Relaxed structures: GaAl2P2As

A uniaxial stress strained GaAl2P2As along [11-20]. Positive strain is tensile. Indices refer to the conventional cell of the ordered crystal (P3m1). The atoms and the rest of the lattice relaxed, so that the only stress is the imposed one.

GaAl2P2As (P3m1), relaxed in rSCAN (GPAW):
{"group": "P3m1", "cell": {"a": 3.92, "c": 9.592}, "sites": [["Al", "1a", 0, 0, 0.9997], ["Al", "1c", "2/3", "1/3", 0.6728], ["As", "1b", "1/3", "2/3", 0.5835], ["Ga", "1b", "1/3", "2/3", 0.3276], ["P", "1a", 0, 0, 0.2464], ["P", "1c", "2/3", "1/3", 0.9201]]}

GaAl2P2As (P3m1), -1% uniaxial strain along [11-20], relaxed in r2SCAN (VASP):
{"group": "Cm", "cell": {"a": 6.8, "b": 3.875, "c": 9.598, "beta": 90.23}, "sites": [["Al", "2a", 0.0004, 0, 0.9997], ["Al", "2a", 0.3338, 0, 0.3271], ["As", "2a", 0.166, 0.5, 0.4174], ["Ga", "2a", 0.1672, 0.5, 0.6726], ["P", "2a", 0.3328, 0, 0.0801], ["P", "2a", 0.4997, 0.5, 0.7531]]}

GaAl2P2As (P3m1), -1% uniaxial strain along [11-20], relaxed in PBEsol (VASP):
{"group": "Cm", "cell": {"a": 6.796, "b": 3.872, "c": 9.595, "beta": 90.24}, "sites": [["Al", "2a", 0.0005, 0, 0.9995], ["Al", "2a", 0.3338, 0, 0.3268], ["As", "2a", 0.166, 0.5, 0.4182], ["Ga", "2a", 0.1673, 0.5, 0.6731], ["P", "2a", 0.3328, 0, 0.0798], ["P", "2a", 0.4997, 0.5, 0.7527]]}

GaAl2P2As (P3m1), -1% uniaxial strain along [11-20], relaxed in PBEsol+D3(BJ) (GPAW):
{"group": "Cm", "cell": {"a": 6.763, "b": 3.852, "c": 9.539, "beta": 90.25}, "sites": [["Al", "2a", 0.0005, 0, 0.0001], ["Al", "2a", 0.3338, 0, 0.3264], ["As", "2a", 0.166, 0.5, 0.4172], ["Ga", "2a", 0.1673, 0.5, 0.6726], ["P", "2a", 0.3328, 0, 0.0797], ["P", "2a", 0.4996, 0.5, 0.7539]]}

GaAl2P2As (P3m1), -1% uniaxial strain along [11-20], relaxed in rSCAN (GPAW):
{"group": "Cm", "cell": {"a": 6.811, "b": 3.881, "c": 9.608, "beta": 90.23}, "sites": [["Al", "2a", 0.0005, 0, 0], ["Al", "2a", 0.3338, 0, 0.3269], ["As", "2a", 0.1661, 0.5, 0.4168], ["Ga", "2a", 0.1672, 0.5, 0.6722], ["P", "2a", 0.3328, 0, 0.0802], ["P", "2a", 0.4996, 0.5, 0.7538]]}

GaAl2P2As (P3m1), +1% uniaxial strain along [11-20], relaxed in r2SCAN (VASP):
{"group": "Cm", "cell": {"a": 6.758, "b": 3.953, "c": 9.566, "beta": 90.24}, "sites": [["Al", "2a", 0.0004, 0, 0.0002], ["Al", "2a", 0.1671, 0.5, 0.3275], ["As", "2a", 0.3327, 0, 0.4168], ["Ga", "2a", 0.3339, 0, 0.673], ["P", "2a", 0.1661, 0.5, 0.0797], ["P", "2a", 0.4998, 0.5, 0.7528]]}

GaAl2P2As (P3m1), +1% uniaxial strain along [11-20], relaxed in PBEsol (VASP):
{"group": "Cm", "cell": {"a": 6.752, "b": 3.95, "c": 9.562, "beta": 90.25}, "sites": [["Al", "2a", 0.0005, 0, 0], ["Al", "2a", 0.1671, 0.5, 0.3272], ["As", "2a", 0.3327, 0, 0.4175], ["Ga", "2a", 0.3339, 0, 0.6736], ["P", "2a", 0.1661, 0.5, 0.0793], ["P", "2a", 0.4997, 0.5, 0.7524]]}

GaAl2P2As (P3m1), +1% uniaxial strain along [11-20], relaxed in PBEsol+D3(BJ) (GPAW):
{"group": "Cm", "cell": {"a": 6.716, "b": 3.93, "c": 9.503, "beta": 90.27}, "sites": [["Al", "2a", 0.0005, 0, 0.0007], ["Al", "2a", 0.1672, 0.5, 0.3269], ["As", "2a", 0.3326, 0, 0.4166], ["Ga", "2a", 0.3339, 0, 0.6731], ["P", "2a", 0.1661, 0.5, 0.0792], ["P", "2a", 0.4996, 0.5, 0.7535]]}

GaAl2P2As (P3m1), +1% uniaxial strain along [11-20], relaxed in rSCAN (GPAW):
{"group": "Cm", "cell": {"a": 6.768, "b": 3.959, "c": 9.576, "beta": 90.24}, "sites": [["Al", "2a", 0.0004, 0, 0.0005], ["Al", "2a", 0.1671, 0.5, 0.3274], ["As", "2a", 0.3327, 0, 0.4162], ["Ga", "2a", 0.3338, 0, 0.6727], ["P", "2a", 0.1662, 0.5, 0.0797], ["P", "2a", 0.4997, 0.5, 0.7535]]}

GaAl2P2As (P3m1), +2% uniaxial strain along [11-20], relaxed in r2SCAN (VASP):
{"group": "Cm", "cell": {"a": 6.736, "b": 3.992, "c": 9.55, "beta": 90.49}, "sites": [["Al", "2a", 0.0008, 0, 0.0005], ["Al", "2a", 0.1676, 0.5, 0.3278], ["As", "2a", 0.3321, 0, 0.4164], ["Ga", "2a", 0.3344, 0, 0.6732], ["P", "2a", 0.1657, 0.5, 0.0794], ["P", "2a", 0.4995, 0.5, 0.7527]]}

GaAl2P2As (P3m1), +2% uniaxial strain along [11-20], relaxed in PBEsol (VASP):
{"group": "Cm", "cell": {"a": 6.729, "b": 3.989, "c": 9.545, "beta": 90.51}, "sites": [["Al", "2a", 0.001, 0, 0.0003], ["Al", "2a", 0.1676, 0.5, 0.3275], ["As", "2a", 0.332, 0, 0.4171], ["Ga", "2a", 0.3344, 0, 0.6738], ["P", "2a", 0.1656, 0.5, 0.079], ["P", "2a", 0.4994, 0.5, 0.7523]]}

GaAl2P2As (P3m1), +2% uniaxial strain along [11-20], relaxed in PBEsol+D3(BJ) (GPAW):
{"group": "Cm", "cell": {"a": 6.692, "b": 3.969, "c": 9.485, "beta": 90.55}, "sites": [["Al", "2a", 0.0011, 0, 0.001], ["Al", "2a", 0.1677, 0.5, 0.3272], ["As", "2a", 0.3319, 0, 0.4162], ["Ga", "2a", 0.3345, 0, 0.6734], ["P", "2a", 0.1656, 0.5, 0.0789], ["P", "2a", 0.4992, 0.5, 0.7533]]}

GaAl2P2As (P3m1), +2% uniaxial strain along [11-20], relaxed in rSCAN (GPAW):
{"group": "Cm", "cell": {"a": 6.746, "b": 3.998, "c": 9.56, "beta": 90.49}, "sites": [["Al", "2a", 0.0009, 0, 0.0008], ["Al", "2a", 0.1676, 0.5, 0.3276], ["As", "2a", 0.3321, 0, 0.4159], ["Ga", "2a", 0.3343, 0, 0.6729], ["P", "2a", 0.1658, 0.5, 0.0795], ["P", "2a", 0.4993, 0.5, 0.7533]]}

GaAl2P2As (P3m1), +2% uniaxial strain along [11-20], other dimensions held, relaxed in r2SCAN (VASP):
{"group": "Cm", "cell": {"a": 6.779, "b": 3.992, "c": 9.582, "beta": 90.0}, "sites": [["Al", "2a", 0.0008, 0, 0.9996], ["Al", "2a", 0.1677, 0.5, 0.6722], ["As", "2a", 0.3323, 0, 0.5836], ["Ga", "2a", 0.3342, 0, 0.3269], ["P", "2a", 0.1658, 0.5, 0.9205], ["P", "2a", 0.4994, 0.5, 0.2473]]}

GaAl2P2As (P3m1), +2% uniaxial strain along [11-20], other dimensions held, relaxed in PBEsol (VASP):
{"group": "Cm", "cell": {"a": 6.774, "b": 3.989, "c": 9.578, "beta": 90.0}, "sites": [["Al", "2a", 0.0008, 0, 0.9997], ["Al", "2a", 0.1677, 0.5, 0.6725], ["As", "2a", 0.3322, 0, 0.5829], ["Ga", "2a", 0.3343, 0, 0.3263], ["P", "2a", 0.1656, 0.5, 0.9209], ["P", "2a", 0.4994, 0.5, 0.2476]]}

GaAl2P2As (P3m1), +2% uniaxial strain along [11-20], other dimensions held, relaxed in PBEsol+D3(BJ) (GPAW):
{"group": "Cm", "cell": {"a": 6.74, "b": 3.969, "c": 9.521, "beta": 90.0}, "sites": [["Al", "2a", 0.0008, 0, 0.9991], ["Al", "2a", 0.1677, 0.5, 0.6728], ["As", "2a", 0.3321, 0, 0.5838], ["Ga", "2a", 0.3345, 0, 0.3267], ["P", "2a", 0.1655, 0.5, 0.921], ["P", "2a", 0.4993, 0.5, 0.2467]]}

GaAl2P2As (P3m1), +2% uniaxial strain along [11-20], other dimensions held, relaxed in rSCAN (GPAW):
{"group": "Cm", "cell": {"a": 6.789, "b": 3.998, "c": 9.592, "beta": 90.0}, "sites": [["Al", "2a", 0.0007, 0, 0.9993], ["Al", "2a", 0.1676, 0.5, 0.6723], ["As", "2a", 0.3322, 0, 0.5841], ["Ga", "2a", 0.3343, 0, 0.3272], ["P", "2a", 0.1657, 0.5, 0.9204], ["P", "2a", 0.4994, 0.5, 0.2467]]}
